Crystal record: InSb3Al2P6 (R3)

This crystal was derived from InGa3Al2P6 (R3; itself made from GaP by substitution) by replacing Ga by Sb.

Method
We optimised the atoms and lattice with plane-wave PBEsol in VASP, keeping the symmetry.

Computing times, on virtual CPUs of a shared server
Method | k-points | One run
PBEsol (VASP) | 6×6×6 | 3.3 min on 2 CPUs
r2SCAN+rVV10 (VASP) | 6×6×6 | 5.7 min on 4 CPUs
HSE06 (VASP) | 3×3×3 | 4 min on 8 CPUs
One run is the wall time to compute the 12-atom cell from scratch, at fixed geometry with those k-points, plus any analysis of its bands, orbitals and charges, which differs between methods.

The cell's proportions changed by 37% as it relaxed. A machine-learned potential finds that this structure, once disturbed, distorts and gains at least 21 meV per atom. The density of states is a broadened average over interpolated bands, and can be 20% or more from the value at the Fermi level itself. The formation energy's elemental references include orthorhombic P.

Properties
Method | Formation energy (eV/atom) | Volume per atom (Å³) | Density of states within 0.4 eV of E_F (states/eV per atom)
PBEsol | 0.016 | 23.63 | 0.17

It has no band gap in PBEsol, and the states at the Fermi level are mainly Sb p and P p. The machine-learned potential MACE-MPA-0 has no result, as it relaxes the crystal to another structure.

Structure
The crystal is trigonal (R3). Its primitive cell in fractional coordinates:
a, b, c = 7.033, 7.033, 7.033 Å; α, β, γ = 67.14°, 67.14°, 67.14°
Al 0.0187 0.0187 0.0187
Al 0.6866 0.6866 0.6866
P 0.3584 0.002 0.7107
P 0.859 0.859 0.859
P 0.002 0.7107 0.3584
P 0.5285 0.5285 0.5285
P 0.7107 0.3584 0.002
P 0.1826 0.1826 0.1826
Sb 0.5184 0.1839 0.8514
Sb 0.1839 0.8514 0.5184
Sb 0.8514 0.5184 0.1839
In 0.352 0.352 0.352